Relaxed structures: Ge2Si3

In Ge2Si3, a fraction x of the Ge atoms was replaced by C. Every composition used one cell of 10 atoms with 4 of these sites, and the atoms and the lattice relaxed.

C2Si3 (Cm), unstable to distortion according to a learned potential, relaxed in PBEsol (GPAW):
{"group": "Cm", "cell": {"a": 10.427, "b": 2.74, "c": 9.225, "beta": 117.35}, "sites": [["C", "2a", 0.0345, 0, 0.5893], ["C", "2a", 0.0759, 0.5, 0.8443], ["C", "2a", 0.0971, 0.5, 0.6886], ["C", "2a", 0.4238, 0, 0.8279], ["Si", "2a", 0.1442, 0, 0.2268], ["Si", "2a", 0.1858, 0, 0.9915], ["Si", "2a", 0.2959, 0.5, 0.7116], ["Si", "2a", 0.3201, 0.5, 0.4713], ["Si", "2a", 0.4228, 0, 0.0336], ["Si", "2a", 0.4999, 0.5, 0.3651]]}
